Relaxed structures: Sr2CuSi2O7

In Sr2CuSi2O7, one Cu atom in 4 was replaced by Li, In or Bi. All runs used one cell of 48 atoms, in which the atoms and the lattice relaxed.

Sr2CuSi2O7 (P-421m), spin-polarized, relaxed in r2SCAN:
{"group": "P-42_1m", "cell": {"a": 8.126, "c": 5.047}, "sites": [["Cu", "2a", 0, 0, 0], ["O", "2c", 0, 0.5, 0.8485], ["O", "4e", 0.1349, 0.3651, 0.2805], ["O", "8f", 0.081, 0.1931, 0.8218], ["Si", "4e", 0.1362, 0.3638, 0.9635], ["Sr", "4e", 0.1662, 0.6662, 0.4918]]}

Li substituting for Cu in Sr2CuSi2O7 (P-421m), 1 in 4, spin-polarized, relaxed in r2SCAN:
{"group": "I-4", "cell": {"a": 11.364, "c": 10.218}, "sites": [["Cu", "2b", 0, 0, 0.5], ["Cu", "4f", 0, 0.5, 0.5107], ["Li", "2a", 0, 0, 0], ["O", "8g", 0.04, 0.1439, 0.416], ["O", "8g", 0.0521, 0.3601, 0.9145], ["O", "8g", 0.0573, 0.37, 0.4054], ["O", "8g", 0.0667, 0.1317, 0.9004], ["O", "8g", 0.1112, 0.2607, 0.6376], ["O", "8g", 0.1154, 0.2442, 0.1359], ["O", "8g", 0.2409, 0.7545, 0.5755], ["Si", "8g", 0.1093, 0.2544, 0.4817], ["Si", "8g", 0.1155, 0.2441, 0.9788], ["Sr", "8g", 0.0812, 0.7573, 0.7585], ["Sr", "8g", 0.0867, 0.7499, 0.2498]]}

Li substituting for Cu in Sr2CuSi2O7 (P-421m), 1 in 4, spin-polarized, relaxed in PBEsol:
{"group": "I-4", "cell": {"a": 11.346, "c": 10.177}, "sites": [["Cu", "2b", 0, 0, 0.5], ["Cu", "4f", 0, 0.5, 0.506], ["Li", "2a", 0, 0, 0], ["O", "8g", 0.0363, 0.144, 0.4158], ["O", "8g", 0.0472, 0.3586, 0.9168], ["O", "8g", 0.0585, 0.3691, 0.4034], ["O", "8g", 0.0692, 0.1303, 0.8995], ["O", "8g", 0.1117, 0.2601, 0.6396], ["O", "8g", 0.1161, 0.2425, 0.1386], ["O", "8g", 0.2362, 0.7543, 0.5761], ["Si", "8g", 0.1092, 0.2533, 0.4823], ["Si", "8g", 0.1152, 0.2439, 0.9801], ["Sr", "8g", 0.0802, 0.7571, 0.7601], ["Sr", "8g", 0.088, 0.7499, 0.2492]]}

In substituting for Cu in Sr2CuSi2O7 (P-421m), 1 in 4, spin-polarized, relaxed in r2SCAN:
{"group": "I-4", "cell": {"a": 11.506, "c": 10.207}, "sites": [["Cu", "2b", 0, 0, 0.5], ["Cu", "4f", 0, 0.5, 0.0046], ["In", "2a", 0, 0, 0], ["O", "8g", 0.0559, 0.3617, 0.9046], ["O", "8g", 0.0578, 0.3624, 0.4033], ["O", "8g", 0.0579, 0.1361, 0.8916], ["O", "8g", 0.0595, 0.1373, 0.4082], ["O", "8g", 0.1059, 0.2356, 0.1284], ["O", "8g", 0.1181, 0.253, 0.6342], ["O", "8g", 0.2474, 0.7517, 0.0797], ["Si", "8g", 0.112, 0.2486, 0.9727], ["Si", "8g", 0.115, 0.2514, 0.4772], ["Sr", "8g", 0.0829, 0.7444, 0.7469], ["Sr", "8g", 0.0838, 0.7473, 0.2596]]}

In substituting for Cu in Sr2CuSi2O7 (P-421m), 1 in 4, spin-polarized, relaxed in PBEsol:
{"group": "I-4", "cell": {"a": 11.474, "c": 10.164}, "sites": [["Cu", "2b", 0, 0, 0.5], ["Cu", "4f", 0, 0.5, 0.0037], ["In", "2a", 0, 0, 0], ["O", "8g", 0.0547, 0.3622, 0.9037], ["O", "8g", 0.0555, 0.1384, 0.4082], ["O", "8g", 0.058, 0.3641, 0.4012], ["O", "8g", 0.0583, 0.1356, 0.8898], ["O", "8g", 0.1063, 0.2349, 0.13], ["O", "8g", 0.1181, 0.2546, 0.636], ["O", "8g", 0.2489, 0.249, 0.9188], ["Si", "8g", 0.112, 0.2487, 0.973], ["Si", "8g", 0.1138, 0.2522, 0.4776], ["Sr", "8g", 0.0828, 0.7441, 0.7473], ["Sr", "8g", 0.0839, 0.7466, 0.2592]]}

Bi substituting for Cu in Sr2CuSi2O7 (P-421m), 1 in 4, spin-polarized, relaxed in r2SCAN:
{"group": "I-4", "cell": {"a": 11.583, "c": 10.226}, "sites": [["Bi", "2a", 0, 0, 0], ["Cu", "2b", 0, 0, 0.5], ["Cu", "4f", 0, 0.5, 0.0177], ["O", "8g", 0.0271, 0.1514, 0.4277], ["O", "8g", 0.0592, 0.3657, 0.9112], ["O", "8g", 0.0683, 0.3669, 0.3928], ["O", "8g", 0.0761, 0.1427, 0.8822], ["O", "8g", 0.1102, 0.228, 0.1255], ["O", "8g", 0.116, 0.2698, 0.6346], ["O", "8g", 0.2316, 0.7576, 0.5766], ["Si", "8g", 0.1082, 0.2555, 0.479], ["Si", "8g", 0.1213, 0.2534, 0.9718], ["Sr", "8g", 0.0759, 0.7351, 0.7521], ["Sr", "8g", 0.0896, 0.7415, 0.2597]]}

Bi substituting for Cu in Sr2CuSi2O7 (P-421m), 1 in 4, spin-polarized, relaxed in PBEsol:
{"group": "I-4", "cell": {"a": 11.539, "c": 10.19}, "sites": [["Bi", "2a", 0, 0, 0], ["Cu", "2b", 0, 0, 0.5], ["Cu", "4f", 0, 0.5, 0.0178], ["O", "8g", 0.0207, 0.1538, 0.4313], ["O", "8g", 0.0584, 0.3663, 0.9112], ["O", "8g", 0.0683, 0.3683, 0.3908], ["O", "8g", 0.0769, 0.1422, 0.8803], ["O", "8g", 0.1106, 0.2263, 0.1269], ["O", "8g", 0.1167, 0.2724, 0.6367], ["O", "8g", 0.2298, 0.7589, 0.5775], ["Si", "8g", 0.1067, 0.2566, 0.4802], ["Si", "8g", 0.1218, 0.2533, 0.9722], ["Sr", "8g", 0.075, 0.7345, 0.7523], ["Sr", "8g", 0.0904, 0.7409, 0.2596]]}
